Computed properties of CoAl2Si (P63/mmc)

CoAl2Si was derived from MnAl2Si (P63/mmc) by replacing Mn by Co.

Method
Our DFT code relaxed the cell in r2SCAN, with our DFT code's soft PAW datasets, plane waves to 500 eV, Gaussian smearing of 0.1 eV. A copy was also relaxed with the hybrid HSE06 (our DFT code) and PBEsol (our DFT code).

Computing times, on virtual CPUs of a shared AMD EPYC server
Method | k-points | One run
r2SCAN (our DFT code) | 11×11×5 | 34 s on 1 CPU
PBEsol (our DFT code) | 11×11×5 | 16 s on 1 CPU
rMS-RPBEl (VASP) | 11×11×5 | not given
r2SCAN (our DFT code, second run) | 11×11×5 | 27 s on 1 CPU
HSE06 (our DFT code) | 9×9×4 | 36 s on 4 CPUs
RPA@r2SCAN (VASP) | n/a | not given
PBEsol+DMFT (w2dynamics) | 14×14×8 | not given
One run is the wall time to compute the 8-atom cell from scratch, at fixed geometry with those k-points, plus any analysis of its bands, orbitals and charges, which differs between methods. The RPA's time for a cell covers about twenty starts of its program, on the primitive cell and several k-meshes, which count as one run. DMFT's k-points and times are for primitive cells, which can have fewer atoms, and one run covers its bands and all the iterations of its loop.

A machine-learned potential finds that this structure, once disturbed, distorts and gains at least 95 meV per atom. The properties listed below are for a state with no moment on Co. HSE06 tends to make a metal's bands too wide and its moments too large, so a GGA is often nearer to measurement. The density of states is a broadened average over interpolated bands, and can be 20% or more from the value at the Fermi level itself.

Properties
Property | r2SCAN | HSE06 | PBEsol
Formation energy (eV/atom) | −0.234 | −0.156 | −0.336
Volume per atom (Å³) | 13.10 | 12.98 | 13.14
Density of states at E_F (states/eV per atom) | 0.34 | 0.21 | 0.42
Highest phonon at Γ (cm⁻¹) | 423 | n/a | 416

It has no band gap in r2SCAN. It has none in HSE06 either. The machine-learned potential SevenNet-l3i5 disagrees on the formation energy, giving −0.490 eV/atom. Dynamical mean-field theory (PBEsol+DMFT in w2dynamics; U = 7.3 eV and J = 0.88 eV on Co d) describes the paramagnet at 600 K. Such results depend on U and J. The paramagnet is a Fermi liquid. It has a mass enhancement of 1.1 and no large unscreened d moment.

Stability
At 0 K, r2SCAN finds it unstable, with imaginary vibration at the zone centre (down to 159i cm⁻¹). The RPA's numerical error is about 5 meV per atom in a crystal with a clear gap and 15 in one without, or at times three times that, so it doesn't resolve smaller differences. Its formation energies count from magnetic elements whose own energies can be 0.1 to 0.2 eV per atom off. In RPA@r2SCAN (VASP), at the r2SCAN geometry, this crystal's formation energy from the elements is −0.194 eV/atom.

Structure
The crystal is hexagonal (P63/mmc). Its primitive cell in POSCAR format:
CoAl2Si
1.0
4.0022 0 0
-2.0011 3.466 0
0 0 7.5567
Al Si Co
4 2 2
Direct
0.3333 0.6667 0.5787
0.6667 0.3333 0.4213
0.6667 0.3333 0.0787
0.3333 0.6667 0.9213
0 0 0.25
0 0 0.75
0.3333 0.6667 0.25
0.6667 0.3333 0.75